Relaxed structures: PdNi7

The amount of Cu in PdNi7 was varied, by putting it in place of one Ni atom (site 2 of 4) in cells of 32, 16 and 8 atoms. In each cell the atoms and the lattice relaxed.

PdNi7 (P4/mmm), spin-polarized, relaxed in MS-PBEl (VASP):
{"group": "P4/mmm", "cell": {"a": 2.523, "c": 13.969}, "sites": [["Ni", "1b", 0, 0, 0.5], ["Ni", "2g", 0, 0, 0.2574], ["Ni", "2h", 0.5, 0.5, 0.1374], ["Ni", "2h", 0.5, 0.5, 0.3787], ["Pd", "1a", 0, 0, 0]]}

Cu substituting for Ni (site 2 of 4) in PdNi7 (P4/mmm), 3.57% Cu, spin-polarized, relaxed in PBEsol (our DFT code):
{"group": "I4mm", "cell": {"a": 5.037, "c": 27.749}, "sites": [["Cu", "2a", 0, 0, 0.1294], ["Ni", "2a", 0, 0, 0.2498], ["Ni", "2a", 0, 0, 0.3708], ["Ni", "2a", 0, 0, 0.6293], ["Ni", "2a", 0, 0, 0.7505], ["Ni", "2a", 0, 0, 0.8708], ["Ni", "4b", 0, 0.5, 0.1292], ["Ni", "4b", 0, 0.5, 0.2502], ["Ni", "4b", 0, 0.5, 0.3708], ["Ni", "8c", 0.2484, 0.2484, 0.69], ["Ni", "8c", 0.2485, 0.2485, 0.5689], ["Ni", "8c", 0.2496, 0.2496, 0.9306], ["Ni", "8c", 0.2497, 0.2497, 0.3105], ["Pd", "2a", 0, 0, 0.0002], ["Pd", "2a", 0, 0, 0.4992], ["Pd", "4b", 0, 0.5, 0.4999]]}

Cu substituting for Ni (site 2 of 4) in PdNi7 (P4/mmm), 3.57% Cu, spin-polarized, relaxed in r2SCAN (our DFT code):
{"group": "I4mm", "cell": {"a": 5.062, "c": 27.896}, "sites": [["Cu", "2a", 0, 0, 0.1296], ["Ni", "2a", 0, 0, 0.2496], ["Ni", "2a", 0, 0, 0.3708], ["Ni", "2a", 0, 0, 0.629], ["Ni", "2a", 0, 0, 0.7503], ["Ni", "2a", 0, 0, 0.8709], ["Ni", "4b", 0, 0.5, 0.1291], ["Ni", "4b", 0, 0.5, 0.2502], ["Ni", "4b", 0, 0.5, 0.3708], ["Ni", "8c", 0.2482, 0.2482, 0.6901], ["Ni", "8c", 0.2486, 0.2486, 0.569], ["Ni", "8c", 0.2494, 0.2494, 0.9306], ["Ni", "8c", 0.2498, 0.2498, 0.3104], ["Pd", "2a", 0, 0, 0.0006], ["Pd", "2a", 0, 0, 0.4988], ["Pd", "4b", 0, 0.5, 0.5]]}

Cu substituting for Ni (site 2 of 4) in PdNi7 (P4/mmm), 7.14% Cu, spin-polarized, relaxed in PBEsol (our DFT code):
16
Lattice="-2.5234 2.5234 0 -2.5234 -2.5234 0 2.5234 0 13.8489" pbc="T T T"
Ni -1.262 -1.262 1.896
Ni -1.262 1.262 1.896
Ni -2.523 0 3.574
Cu 0 0 3.583
Ni -1.262 -1.262 5.272
Ni -1.262 1.262 5.272
Ni -2.523 0 6.935
Ni 0 0 6.933
Ni -1.262 -1.262 8.602
Ni -1.262 1.262 8.602
Ni -2.523 0 10.271
Ni 0 0 10.271
Ni -1.262 -1.262 11.928
Ni -1.262 1.262 11.928
Pd -2.523 0 13.834
Pd 0 0 13.843

Cu substituting for Ni (site 2 of 4) in PdNi7 (P4/mmm), 7.14% Cu, spin-polarized, relaxed in r2SCAN (our DFT code):
16
Lattice="-2.5364 2.5364 0 -2.5364 -2.5364 0 2.5364 0 13.9183" pbc="T T T"
Pd -2.536 0 0.002
Ni -1.268 -1.268 1.914
Ni -1.268 1.268 1.914
Ni -2.536 0 3.59
Cu 0 0 3.607
Ni -1.268 -1.268 5.301
Ni -1.268 1.268 5.301
Ni -2.536 0 6.969
Ni 0 0 6.958
Ni -1.268 -1.268 8.639
Ni -1.268 1.268 8.639
Ni -2.536 0 10.323
Ni 0 0 10.325
Ni -1.268 -1.268 11.984
Ni -1.268 1.268 11.984
Pd -2.536 0 13.896

Cu substituting for Ni (site 2 of 4) in PdNi7 (P4/mmm), 14.3% Cu, spin-polarized, relaxed in PBEsol (our DFT code):
8
Lattice="2.5274 0 0 0 2.5274 0 0 0 13.869" pbc="T T T"
Ni 1.264 1.264 1.868
Cu 0 0 3.585
Ni 1.264 1.264 5.311
Ni 0 0 6.953
Ni 1.264 1.264 8.619
Ni 0 0 10.287
Ni 1.264 1.264 11.939
Pd 0 0 13.848

Cu substituting for Ni (site 2 of 4) in PdNi7 (P4/mmm), 14.3% Cu, spin-polarized, relaxed in SCAN+rVV10 (VASP):
8
Lattice="2.5273 0 0 0 2.5273 0 0 0 13.8223" pbc="T T T"
Ni 1.264 1.264 1.861
Cu 0 0 3.569
Ni 1.264 1.264 5.289
Ni 0 0 6.933
Ni 1.264 1.264 8.591
Ni 0 0 10.26
Ni 1.264 1.264 11.9
Pd 0 0 13.797

Cu substituting for Ni (site 2 of 4) in PdNi7 (P4/mmm), 14.3% Cu, spin-polarized, relaxed in r2SCAN (our DFT code) (doubtful):
8
Lattice="2.5428 0 0 0 2.5428 0 0 0 13.9178" pbc="T T T"
Ni 1.271 1.271 1.879
Cu 0 0 3.599
Ni 1.271 1.271 5.329
Ni 0 0 6.973
Ni 1.271 1.271 8.645
Ni 0 0 10.325
Ni 1.271 1.271 11.982
Pd 0 0 13.898

Cu substituting for Ni (site 2 of 4) in PdNi7 (P4/mmm), 14.3% Cu, spin-polarized, relaxed in MS-PBEl (VASP):
8
Lattice="2.536 0 0 0 2.536 0 0 0 13.9436" pbc="T T T"
Ni 1.268 1.268 1.868
Cu 0 0 3.593
Ni 1.268 1.268 5.331
Ni 0 0 6.989
Ni 1.268 1.268 8.669
Ni 0 0 10.353
Ni 1.268 1.268 12.019
Pd 0 0 13.922
